Relaxed structures: HfZr2TiO8

Biaxial strain was applied to HfZr2TiO8 in the (001) plane. Positive strain is tensile. Indices refer to the conventional cell of the ordered crystal (Pm). The atoms and the rest of the lattice relaxed, so that the only stress is the imposed one.

HfZr2TiO8 (Pm), relaxed in r2SCAN:
{"group": "Pm", "cell": {"a": 6.357, "b": 3.959, "c": 9.488, "beta": 90.07}, "sites": [["Hf", "1b", 0.0002, 0.5, 0.6498], ["O", "1a", 0.2467, 0, 0.2433], ["O", "1a", 0.4996, 0, 0.9034], ["O", "1a", 0.749, 0, 0.2473], ["O", "1a", 0.9979, 0, 0.593], ["O", "1b", 0.0034, 0.5, 0.428], ["O", "1b", 0.2604, 0.5, 0.759], ["O", "1b", 0.502, 0.5, 0.0662], ["O", "1b", 0.7407, 0.5, 0.7598], ["Ti", "1b", 0.5006, 0.5, 0.86], ["Zr", "1a", 0.4995, 0, 0.126], ["Zr", "1a", 0.9999, 0, 0.3641]]}

HfZr2TiO8 (Pm), +1% biaxial strain in the (001) plane, relaxed in r2SCAN:
{"group": "Pm", "cell": {"a": 6.421, "b": 3.998, "c": 9.338, "beta": 90.0}, "sites": [["Hf", "1b", 0.9997, 0.5, 0.3496], ["O", "1a", 0.2492, 0, 0.7546], ["O", "1a", 0.4997, 0, 0.0981], ["O", "1a", 0.7519, 0, 0.7551], ["O", "1a", 0.9997, 0, 0.4049], ["O", "1b", 0.0001, 0.5, 0.5733], ["O", "1b", 0.2597, 0.5, 0.2406], ["O", "1b", 0.5002, 0.5, 0.9324], ["O", "1b", 0.7394, 0.5, 0.2409], ["Ti", "1b", 0.4997, 0.5, 0.1406], ["Zr", "1a", 0.0003, 0, 0.6361], ["Zr", "1a", 0.5003, 0, 0.8738]]}

HfZr2TiO8 (Pm), +1% biaxial strain in the (001) plane, relaxed in PBEsol:
{"group": "Pm", "cell": {"a": 6.407, "b": 3.986, "c": 9.312, "beta": 90.0}, "sites": [["Hf", "1b", 0.0004, 0.5, 0.6501], ["O", "1a", 0.0003, 0, 0.5946], ["O", "1a", 0.2477, 0, 0.2446], ["O", "1a", 0.5003, 0, 0.902], ["O", "1a", 0.7506, 0, 0.2455], ["O", "1b", 0, 0.5, 0.4262], ["O", "1b", 0.2607, 0.5, 0.7592], ["O", "1b", 0.4999, 0.5, 0.0684], ["O", "1b", 0.7404, 0.5, 0.7595], ["Ti", "1b", 0.5004, 0.5, 0.86], ["Zr", "1a", 0.4996, 0, 0.1263], ["Zr", "1a", 0.9996, 0, 0.3637]]}

HfZr2TiO8 (Pm), +2% biaxial strain in the (001) plane, relaxed in r2SCAN:
{"group": "Pm", "cell": {"a": 6.485, "b": 4.038, "c": 9.19, "beta": 90.0}, "sites": [["Hf", "1b", 0.0002, 0.5, 0.3489], ["O", "1a", 0.0002, 0, 0.4029], ["O", "1a", 0.2481, 0, 0.7551], ["O", "1a", 0.5001, 0, 0.0996], ["O", "1a", 0.7513, 0, 0.7548], ["O", "1b", 0.2607, 0.5, 0.241], ["O", "1b", 0.4999, 0.5, 0.9309], ["O", "1b", 0.7398, 0.5, 0.2409], ["O", "1b", 0.9999, 0.5, 0.5747], ["Ti", "1b", 0.5002, 0.5, 0.1412], ["Zr", "1a", 0.4998, 0, 0.8735], ["Zr", "1a", 0.9998, 0, 0.6364]]}

HfZr2TiO8 (Pm), +2% biaxial strain in the (001) plane, relaxed in PBEsol:
{"group": "Pm", "cell": {"a": 6.47, "b": 4.025, "c": 9.163, "beta": 90.0}, "sites": [["Hf", "1b", 0.0002, 0.5, 0.3492], ["O", "1a", 0.0002, 0, 0.4033], ["O", "1a", 0.2479, 0, 0.7553], ["O", "1a", 0.5002, 0, 0.0996], ["O", "1a", 0.7513, 0, 0.7549], ["O", "1b", 0.2607, 0.5, 0.2409], ["O", "1b", 0.4999, 0.5, 0.9301], ["O", "1b", 0.7399, 0.5, 0.2407], ["O", "1b", 0.9999, 0.5, 0.5753], ["Ti", "1b", 0.5002, 0.5, 0.1406], ["Zr", "1a", 0.4998, 0, 0.8735], ["Zr", "1a", 0.9998, 0, 0.6365]]}

HfZr2TiO8 (Pm), +3% biaxial strain in the (001) plane, relaxed in r2SCAN:
{"group": "Pm", "cell": {"a": 6.548, "b": 4.078, "c": 9.043, "beta": 90.0}, "sites": [["Hf", "1b", 0.0001, 0.5, 0.6519], ["O", "1a", 0.0001, 0, 0.5992], ["O", "1a", 0.2479, 0, 0.2448], ["O", "1a", 0.5001, 0, 0.8988], ["O", "1a", 0.7516, 0, 0.245], ["O", "1b", 0.2608, 0.5, 0.7588], ["O", "1b", 0.5, 0.5, 0.0705], ["O", "1b", 0.7395, 0.5, 0.7589], ["O", "1b", 0, 0.5, 0.4239], ["Ti", "1b", 0.5001, 0.5, 0.8581], ["Zr", "1a", 0.4999, 0, 0.1268], ["Zr", "1a", 0.9999, 0, 0.3633]]}

HfZr2TiO8 (Pm), +3% biaxial strain in the (001) plane, relaxed in PBEsol:
{"group": "Pm", "cell": {"a": 6.534, "b": 4.065, "c": 9.015, "beta": 90.0}, "sites": [["Hf", "1b", 0.0001, 0.5, 0.6515], ["O", "1a", 0.0001, 0, 0.5989], ["O", "1a", 0.2478, 0, 0.2446], ["O", "1a", 0.5001, 0, 0.8988], ["O", "1a", 0.7518, 0, 0.2448], ["O", "1b", 0.2608, 0.5, 0.7589], ["O", "1b", 0.5, 0.5, 0.0715], ["O", "1b", 0.7395, 0.5, 0.7591], ["O", "1b", 0, 0.5, 0.4233], ["Ti", "1b", 0.5001, 0.5, 0.8587], ["Zr", "1a", 0.4999, 0, 0.1268], ["Zr", "1a", 0.9999, 0, 0.3631]]}

HfZr2TiO8 (Pm), +3% biaxial strain in the (001) plane, other dimensions held, relaxed in r2SCAN:
{"group": "Pm", "cell": {"a": 6.548, "b": 4.078, "c": 9.487, "beta": 90.07}, "sites": [["Hf", "1b", 0.9998, 0.5, 0.65], ["O", "1a", 0.2482, 0, 0.2453], ["O", "1a", 0.5001, 0, 0.9055], ["O", "1a", 0.7519, 0, 0.2453], ["O", "1a", 0.9998, 0, 0.5938], ["O", "1b", 0.0002, 0.5, 0.4283], ["O", "1b", 0.2609, 0.5, 0.7585], ["O", "1b", 0.4999, 0.5, 0.0661], ["O", "1b", 0.739, 0.5, 0.7585], ["Ti", "1b", 0.5001, 0.5, 0.8587], ["Zr", "1a", 0.0002, 0, 0.3632], ["Zr", "1a", 0.4999, 0, 0.1267]]}

HfZr2TiO8 (Pm), +3% biaxial strain in the (001) plane, other dimensions held, relaxed in PBEsol:
{"group": "Pm", "cell": {"a": 6.534, "b": 4.065, "c": 9.462, "beta": 90.07}, "sites": [["Hf", "1b", 0.9998, 0.5, 0.6497], ["O", "1a", 0.2481, 0, 0.2452], ["O", "1a", 0.5001, 0, 0.9057], ["O", "1a", 0.752, 0, 0.2453], ["O", "1a", 0.9997, 0, 0.5932], ["O", "1b", 0.0002, 0.5, 0.4278], ["O", "1b", 0.2609, 0.5, 0.7586], ["O", "1b", 0.4999, 0.5, 0.0668], ["O", "1b", 0.739, 0.5, 0.7586], ["Ti", "1b", 0.5001, 0.5, 0.8592], ["Zr", "1a", 0.0002, 0, 0.3631], ["Zr", "1a", 0.4999, 0, 0.1269]]}
